Relaxed structures: ZnSeO3

A uniaxial stress strained ZnSeO3 along [100]. Positive strain is tensile. The atoms and the rest of the lattice relaxed, so that the only stress is the imposed one.

ZnSeO3 (Pbca), relaxed in PBEsol (VASP):
{"group": "Pbca", "cell": {"a": 6.195, "b": 11.973, "c": 7.251}, "sites": [["O", "8c", 0.019, 0.0916, 0.6537], ["O", "8c", 0.1551, 0.0667, 0.0337], ["O", "8c", 0.2038, 0.7312, 0.4623], ["Se", "8c", 0.1089, 0.6441, 0.0447], ["Zn", "8c", 0.1354, 0.5949, 0.6084]]}

ZnSeO3 (Pbca), +0.75% uniaxial strain along [100], relaxed in PBEsol (VASP):
{"group": "Pbca", "cell": {"a": 6.241, "b": 11.931, "c": 7.251}, "sites": [["O", "8c", 0.0183, 0.0917, 0.6542], ["O", "8c", 0.1561, 0.0663, 0.0321], ["O", "8c", 0.2037, 0.7309, 0.4621], ["Se", "8c", 0.1094, 0.6438, 0.044], ["Zn", "8c", 0.1353, 0.5949, 0.6083]]}

ZnSeO3 (Pbca), +1.5% uniaxial strain along [100], relaxed in PBEsol (VASP):
{"group": "Pbca", "cell": {"a": 6.288, "b": 11.892, "c": 7.25}, "sites": [["O", "8c", 0.0177, 0.0916, 0.6545], ["O", "8c", 0.1569, 0.066, 0.0306], ["O", "8c", 0.2035, 0.7307, 0.4618], ["Se", "8c", 0.1099, 0.6434, 0.0434], ["Zn", "8c", 0.135, 0.595, 0.6081]]}

ZnSeO3 (Pbca), +2.25% uniaxial strain along [100], relaxed in PBEsol (VASP):
{"group": "Pbca", "cell": {"a": 6.334, "b": 11.854, "c": 7.247}, "sites": [["O", "8c", 0.0169, 0.0915, 0.6547], ["O", "8c", 0.1577, 0.0657, 0.0293], ["O", "8c", 0.2034, 0.7304, 0.4617], ["Se", "8c", 0.1105, 0.6431, 0.0429], ["Zn", "8c", 0.1346, 0.595, 0.6079]]}

ZnSeO3 (Pbca), +2.25% uniaxial strain along [100], other dimensions held, relaxed in PBEsol (VASP):
{"group": "Pbca", "cell": {"a": 6.334, "b": 11.973, "c": 7.252}, "sites": [["O", "8c", 0.0161, 0.0924, 0.6548], ["O", "8c", 0.1573, 0.0654, 0.0298], ["O", "8c", 0.2043, 0.7312, 0.464], ["Se", "8c", 0.1114, 0.643, 0.043], ["Zn", "8c", 0.1348, 0.5951, 0.6069]]}
